Monoclinic YCuTeS from first principles

YCuTeS was built from YCuS2 (P3m1) by replacing 50% of the S by Te in an ordered pattern.

Method
Structure relaxed by PBEsol in our DFT code. Relaxed separately: the hybrid HSE06 (our DFT code) and the machine-learned potential PET-MAD-S 1.6.

Computing times, on virtual CPUs of a shared AMD EPYC server
Method | k-points | One run
PBEsol (our DFT code) | 6×6×6 | 70 s on 1 CPU
r2SCAN (our DFT code) | 6×6×6 | 93 s on 1 CPU
MS-PBEl (VASP) | 6×6×6 | not given
HSE12 (our DFT code) | 4×4×4 | 87 s on 2 CPUs
HSE06 (our DFT code) | 4×4×4 | 87 s on 2 CPUs
HSE06 (VASP) | 4×4×4 | not given
PET-MAD-S 1.6 | n/a | under 1 s on 1 CPU
One run is the wall time to compute the 8-atom cell from scratch, at fixed geometry with those k-points, plus any analysis of its bands, orbitals and charges, which differs between methods. Semilocal runs correct the energies, forces and stresses of HSE12 (our DFT code) and HSE06 (our DFT code) for a coarse k-mesh, and a single run's time leaves them out.

Spin-orbit coupling is left out of the properties listed below, though the crystal holds Te. The formation energy's elemental references include the S8 molecule. The HSE06 k-mesh is coarse, which can put its gap about 0.05 eV off.

Structure
The crystal is monoclinic (Cm). Its primitive cell in fractional coordinates:
a, b, c = 4.034, 7.084, 7.655 Å; α, β, γ = 117.95°, 105.28°, 90°
Te 0.6286 0.9568 0.2572
Te 0.8507 0.5209 0.7013
S 0.1109 0.4448 0.2218
S 0.3699 0.033 0.7399
Cu 0.8249 0.1315 0.6497
Cu 0.289 0.6617 0.5781
Y 0.9953 0.0081 0.9906
Y 0.5011 0.4803 0.0022

Stability
At 0 K, PBEsol finds no imaginary vibration at the zone centre. Its PBEsol energy of mixing from YCuS2 and YCuTe2 in the P3m1 structure is +36 meV/atom.

Properties
Band gap (eV): PBEsol gives 0.52, HSE06 gives 1.57
Formation energy (eV/atom): PBEsol gives −1.127, HSE06 gives −1.338, PET-MAD-S 1.6 gives −1.322
Volume per atom (Å³): PBEsol gives 23.05, HSE06 gives 24.38, PET-MAD-S 1.6 gives 24.05
Bulk modulus (GPa): PBEsol gives 70, PET-MAD-S 1.6 gives 65
Harmonic-mean electron mass (m_e): HSE06 gives 0.701
Harmonic-mean hole mass (m_e): PBEsol gives 0.25, HSE06 gives 0.33

In PBEsol the gap is nearly direct in this ordered cell; the valence edge is mainly Te p and Cu d; the conduction edge is mainly Y d. Local-orbital BLYP in the program SIESTA disagrees on the volume per atom, giving 26.20 Å³.